YNaGe2S4 (P2/m)

YNaGe2S4 was modelled from YAgSn2S4 (P2/m) by replacing Ag by Na, then replacing Sn by Ge.

How was it computed?
HSE06: hybrid DFT (VASP), gave the structure
r2SCAN: meta-GGA DFT (VASP), relaxed for itself
PET-MAD-S 1.6: machine-learned potential, relaxed for itself

Computing times, on virtual CPUs of a shared Intel Xeon server
Method | k-points | One run
HSE06 (VASP) | 3×4×3 | 9.1 min on 16 CPUs
r2SCAN (VASP) | 4×6×4 | 4.9 min on 1 CPU
LAK (VASP) | 4×6×4 | 4.6 min on 1 CPU
SCAN+rVV10 (VASP) | 4×6×4 | 4.5 min on 2 CPUs
r2SCAN50 (VASP) | 2×4×2 | 4.8 min on 8 CPUs
PET-MAD-S 1.6 | n/a | under 1 s on 1 CPU
One run is the wall time to compute the 8-atom cell from scratch, at fixed geometry with those k-points, plus any analysis of its bands, orbitals and charges, which differs between methods. Semilocal runs correct the energies, forces and stresses of HSE06 (VASP) for a coarse k-mesh, and a single run's time leaves them out.

A machine-learned potential finds that this structure, once disturbed, distorts and gains at least 9 meV per atom. The formation energy's elemental references include the S8 molecule. The HSE06 k-mesh is coarse, which can put its gap about 0.05 eV off.

What does the calculation predict?
Band gap (eV): HSE06 gives 1.79, r2SCAN gives 1.36
Formation energy (eV/atom): HSE06 gives −0.997, r2SCAN gives −1.073, PET-MAD-S 1.6 gives −1.121
Volume per atom (Å³): HSE06 gives 21.10, r2SCAN gives 21.12, PET-MAD-S 1.6 gives 21.30
Bulk modulus (GPa): PET-MAD-S 1.6 gives 63

In HSE06 the conduction edge is mainly Y d. r2SCAN50 typically makes a semiconductor's gap 2.2 eV too wide. The hybrid r2SCAN50 in the program VASP disagrees on the band gap, giving 3.88 eV. LDA in the program VASP disagrees on the band gap, giving 0.79 eV.

What is known of its stability?
At 0 K, PET-MAD-S 1.6 finds it unstable, with imaginary vibration at the zone centre (down to 88i cm⁻¹).

Where are the atoms?
{"space_group": "P2/m (No. 10)", "abc_angstrom": [6.709, 3.905, 6.794], "angles": [90, 108.51, 90], "sites": [["S", "2m", 0.7422, 0, 0.2517], ["S", "2n", 0.265, 0.5, 0.2606], ["Y", "1e", 0.5, 0.5, 0], ["Na", "1a", 0, 0, 0], ["Ge", "1f", 0, 0.5, 0.5], ["Ge", "1g", 0.5, 0, 0.5]]}